Crystal record: HfTi2Cu2NiAl3 (Amm2)

HfTi2Cu2NiAl3 was modelled from HfTi2Rh2NiAl3 (Amm2) by replacing Rh by Cu.

The DFT code relaxed the cell in r2SCAN, with the DFT code's soft PAW datasets, plane waves to 500 eV, Gaussian smearing of 0.1 eV. A copy was also relaxed with the hybrid HSE06.

Computing times, on virtual CPUs of a shared AMD EPYC server
Method | k-points | One run
r2SCAN | 10×5×5 | 79 s on 1 CPU
r2SCAN+rVV10 | 10×5×5 | 53 s on 1 CPU
HSE06 | 10×5×5 | 82 s on 6 CPUs
One run is the wall time to compute the 9-atom cell from scratch, at fixed geometry with those k-points, plus any analysis of its bands, orbitals and charges, which differs between methods.

The cell's proportions changed by 40% as it relaxed. The properties listed below are for a state with no moment on Ni. The resistivity is only the part that phonons cause in a perfect, ordered crystal, by the Boltzmann equation with harmonic phonons and no thermal expansion. In tests, half of 74 compounds measured 1.1 to 2 times r2SCAN's value, or 1.2 to 2.1 times PBEsol's, in part from their defects. A quarter measured more, carbides often several times as much, and a few about a third less than was computed. Spin-orbit coupling is left out, and can matter with Hf: in tests with Ta, W, Re, Ir and Pt, leaving it out put the resistivity 4 to 36% low. The mean over directions is the inverse of the mean conductivity, and is near a polycrystal's value. HSE06 tends to make a metal's bands too wide and its moments too large, so a GGA is often nearer to measurement.

{"space_group": "Amm2 (No. 38)", "abc_angstrom": [3.856, 10.998, 6.321], "angles": [90, 90, 90], "sites": [["Al", "2b", 0.5, 0, 0.3627], ["Al", "4e", 0.5, 0.3757, 0.2282], ["Ti", "4d", 0, 0.2058, 0.4025], ["Ni", "2a", 0, 0, 0.5991], ["Cu", "4e", 0.5, 0.1692, 0.1082], ["Hf", "2a", 0, 0, 0.0211]]}

At 0 K, r2SCAN finds no imaginary vibration in a supercell of 144 atoms.

Formation energy (eV/atom): r2SCAN gives −0.462, HSE06 gives −0.426
Volume per atom (Å³): r2SCAN gives 14.89, HSE06 gives 14.97
Resistivity from phonons at 300 K (mean over directions), in μΩ cm: r2SCAN gives 46.8

It has no band gap in r2SCAN. It has none in HSE06 either.